Relaxed structures: LaVNiP2

One point defect at a time was put into LaVNiP2: P vacancy; Ni-on-V antisite; La vacancy. The perfect cell has 25 atoms. Its lattice was held, and the atoms relaxed.

LaVNiP2 (I-4m2), spin-polarized, relaxed in PBEsol:
{"group": "I-4m2", "cell": {"a": 3.824, "c": 11.337}, "sites": [["La", "2a", 0, 0, 0], ["Ni", "2d", 0, 0.5, 0.75], ["P", "4e", 0, 0, 0.3616], ["V", "2c", 0, 0.5, 0.25]]}

A neutral P vacancy in LaVNiP2 (I-4m2), 25-atom cell, spin-polarized, relaxed in PBEsol:
24
Lattice="-1.912 5.7359 5.6684 -5.7359 -1.912 -5.6684 1.912 -5.7359 5.6684" pbc="T T T"
La -5.688 -1.876 -5.581
Ni -5.736 0 -2.774
V -3.512 -1.933 -2.711
P -5.649 -1.946 -1.613
La -3.807 0.029 -0.02
La -3.872 -3.86 0.088
P -1.912 -1.912 1.451
P -1.939 -5.74 1.628
P -5.716 1.918 1.553
P -1.885 1.916 1.628
V -1.938 -3.777 2.84
Ni -3.856 -1.935 2.772
Ni 0.032 -1.889 2.772
V -5.736 0 2.808
V -1.886 -0.047 2.84
Ni -3.812 1.817 2.756
P -3.911 -3.79 4.055
P 0.004 -3.794 4.082
P -3.828 -0.03 4.082
La -1.928 1.883 5.648
La -1.912 -1.912 5.676
P -0.02 -0.006 7.221
Ni -1.924 0.095 8.424
V -0.312 -1.891 8.626

A neutral Ni-on-V antisite in LaVNiP2 (I-4m2), 25-atom cell, spin-polarized, relaxed in PBEsol:
{"group": "I-4", "cell": {"a": 8.551, "c": 11.337}, "sites": [["La", "2a", 0, 0, 0], ["La", "8g", 0.0972, 0.3014, 0.4959], ["Ni", "2c", 0, 0.5, 0.25], ["Ni", "2d", 0, 0.5, 0.75], ["Ni", "8g", 0.1011, 0.7989, 0.2507], ["P", "4e", 0, 0, 0.3598], ["P", "8g", 0.0972, 0.3024, 0.1418], ["P", "8g", 0.1052, 0.3033, 0.8615], ["V", "8g", 0.098, 0.8011, 0.7562]]}

A neutral La vacancy in LaVNiP2 (I-4m2), 25-atom cell, spin-polarized, relaxed in PBEsol:
{"group": "I-4", "cell": {"a": 8.551, "c": 11.337}, "sites": [["La", "8g", 0.1101, 0.8057, 0.2521], ["Ni", "2b", 0, 0, 0.5], ["Ni", "8g", 0.101, 0.2979, 0.0019], ["P", "4f", 0, 0.5, 0.1111], ["P", "8g", 0.0995, 0.8018, 0.8885], ["P", "8g", 0.1051, 0.8052, 0.6096], ["V", "2a", 0, 0, 0], ["V", "8g", 0.0963, 0.3042, 0.5052]]}
